TaMoReSe6 (Cm)

The starting structure is that of MoSe2 (R3m), with 1/3 of the Mo replaced by Ta and 1/3 of the Mo replaced by Re in one ordered arrangement.

Method
Structure relaxed by HSE06+D3 in the program VASP. Relaxed separately: r2SCAN+D3(BJ) (our DFT code) and the machine-learned potential PET-OMAD-S+D3(BJ).

Computing times, on virtual CPUs of a shared AMD EPYC server
Method | k-points | One run
HSE06+D3 (VASP) | 4×4×4 | not given
r2SCAN+D3(BJ) (our DFT code) | 8×8×8 | 2.5 min on 4 CPUs
r2SCAN+rVV10 (our DFT code) | 8×8×8 | 2.1 min on 2 CPUs
HSE12 (VASP) | 4×4×4 | not given
PET-OMAD-S+D3(BJ) | n/a | under 1 s on 1 CPU
One run is the wall time to compute the 9-atom cell from scratch, at fixed geometry with those k-points, plus any analysis of its bands, orbitals and charges, which differs between methods. Semilocal runs correct the energies, forces and stresses of HSE06+D3 (VASP) for a coarse k-mesh, and a single run's time leaves them out.

Spin-orbit coupling is left out of the properties listed below, though the crystal holds Re. HSE06+D3 (VASP): In tests on layered crystals, this functional mostly had a layer's own lattice within 1%, but put the layers 2 to 3% too far apart. The HSE06+D3 k-mesh is coarse, which can put its gap about 0.1 eV off.

Structure
data_TaMoReSe6
_symmetry_space_group_name_H-M 'Cm'
_symmetry_Int_Tables_number 8
_cell_length_a 13.336
_cell_length_b 3.289
_cell_length_c 10.033
_cell_angle_alpha 90
_cell_angle_beta 122.72
_cell_angle_gamma 90
loop_
_atom_site_label
_atom_site_fract_x
_atom_site_fract_y
_atom_site_fract_z
Se1 0.447 0 0.14
Se2 0.6653 0 0.085
Se3 0.1062 0 0.4676
Se4 0.3314 0 0.4095
Se5 0.7783 0 0.8106
Se6 0.0031 0 0.7518
Mo1 0.4459 0 0.8913
Ta1 0.7784 0 0.5576
Re1 0.1097 0 0.2203

Stability
At 0 K, rVV10 in our DFT code finds no imaginary vibration at the zone centre.

Properties
Band gap (eV): HSE06+D3 gives 1.15, r2SCAN+D3(BJ) gives 0.63
Formation energy (eV/atom): r2SCAN+D3(BJ) gives −0.732, PET-OMAD-S+D3(BJ) gives −0.618
Volume per atom (Å³): HSE06+D3 gives 20.57, r2SCAN+D3(BJ) gives 20.74, PET-OMAD-S+D3(BJ) gives 18.86
Bulk modulus (GPa): PET-OMAD-S+D3(BJ) gives 66

In HSE06+D3 the gap is indirect. BEEF-vdW in the program VASP disagrees on the volume per atom, giving 22.74 Å³.